Computed properties of MgBe2Zn3Se6 (P31m)

MgBe2Zn3Se6 was derived from MgZnSe2 (P3m1; itself made from MgZnO2 by substitution) by replacing 66.7% of the Mg by Cd in an ordered pattern, then replacing Cd by Be.

Method
The DFT code relaxed the cell in LDA, with the DFT code's soft PAW datasets, plane waves to 420 eV, Gaussian smearing of 0.02 eV. That geometry also served for the hybrid HSE06. A copy was also relaxed with the machine-learned potential PET-OMat-S+D3(BJ).

Computing times, on virtual CPUs of a shared Intel Xeon (Granite Rapids) server
Method | k-points | One run
LDA | 4×4×4 | 60 s on 1 CPU
HSE06 | 2×2×2 | 75 s on 1 CPU
PET-OMat-S+D3(BJ) | n/a | under 1 s on 1 CPU
One run is the wall time to compute the 12-atom cell from scratch, at fixed geometry with those k-points, plus any analysis of its bands, orbitals and charges, which differs between methods.

Structure
The crystal is trigonal (P31m). Its primitive cell in POSCAR format:
MgBe2Zn3Se6
1.0
0 6.2911 0
-5.7859 0 -3.3405
0 0 6.681
Be Mg Zn Se
2 1 3 6
Direct
0.5044 0.3333 0
0.5044 0 0.3333
0.4966 0.6667 0.6667
0.0085 0.0111 0.6667
0.0085 0.3223 0.3223
0.0085 0.6667 0.0111
0.8563 0.3333 0
0.9021 0.6667 0.6667
0.8563 0 0.3333
0.3902 0.0384 0.6667
0.3902 0.2949 0.2949
0.3902 0.6667 0.0384

Properties
Band gap (eV): LDA gives 2.06, HSE06 gives 3.44
Formation energy (eV/atom): LDA gives −0.793, PET-OMat-S+D3(BJ) gives −0.769
Volume per atom (Å³): LDA gives 20.27, PET-OMat-S+D3(BJ) gives 20.98
Bulk modulus (GPa): PET-OMat-S+D3(BJ) gives 65
Harmonic-mean electron mass (m_e): LDA gives 0.147
Harmonic-mean hole mass (m_e): LDA gives 0.36

In LDA the gap is direct; the valence edge is mainly Se p; the conduction edge is mainly Zn s and Se s.

Stability
At 0 K, PET-OMat-S+D3(BJ) finds no imaginary vibration at the zone centre.